Tetragonal LiCa2NSe from first principles

This crystal was built from LiCa2NTe (P4/mmm) by replacing Te by Se.

How was it computed?
Structure relaxed by r2SCAN in the program VASP. Also run on that structure: the hybrid HSE06 (VASP).

Computing times, on virtual CPUs of a shared Intel Xeon server
Method | k-points | One run
r2SCAN (VASP) | 6×6×6 | 84 s on 1 CPU
LAK (VASP) | 6×6×6 | 87 s on 1 CPU
HSE06 (VASP) | 3×3×4 | 2.3 min on 1 CPU
HSEsol (VASP) | 3×3×4 | 2.1 min on 1 CPU
One run is the wall time to compute the 5-atom cell from scratch, at fixed geometry with those k-points, plus any analysis of its bands, orbitals and charges, which differs between methods.

A mobility here is the drift mobility that phonons alone allow, with no impurities, defects or alloy disorder; a Hall mobility can be 0.6 to 2 times that. It is from the Boltzmann equation at the r2SCAN geometry, with bands fitted to a separate HSE06 run and spin–orbit coupling added. The phonons and couplings are PBEsol's, as the program for them takes no meta-GGA. The phonons are adjusted to match the speeds of sound and zone-centre vibrations of r2SCAN (VASP), and PBEsol's permittivity is lowered by a rule tuned to measured ones. In tests with r2SCAN the mobility was 0.7 to 1.2 times the highest measured one for the purest crystals (Si, Ge, GaAs and InP). Across 33 crystals this ratio was typically 1.3, as it was with PBEsol, and between 0.8 and 5 in four cases out of five. A change of under about 10% can be numerical.

What does the calculation predict?
Method | Band gap (eV) | Formation energy (eV/atom) | Volume per atom (Å³) | Electron mobility at 300 K (mean over directions), in cm²/(V s)
r2SCAN | 1.21 | −1.420 | 18.53 | 91.2
HSE06 | 1.87 | n/a | n/a | n/a

In r2SCAN the gap is direct; the valence edge is mainly N p; the conduction edge is mainly Ca d.

What is known of its stability?
At 0 K, r2SCAN finds no imaginary vibration at the zone centre.

Where are the atoms?
The crystal is tetragonal (P4/mmm). Its primitive cell in extended XYZ format, in Å:
5
Lattice="4.8064 0 0 0 4.8064 0 0 0 4.0096" pbc="T T T"
Li 0 0 0
N 0 0 2.005
Ca 0 2.403 2.005
Ca 2.403 0 2.005
Se 2.403 2.403 0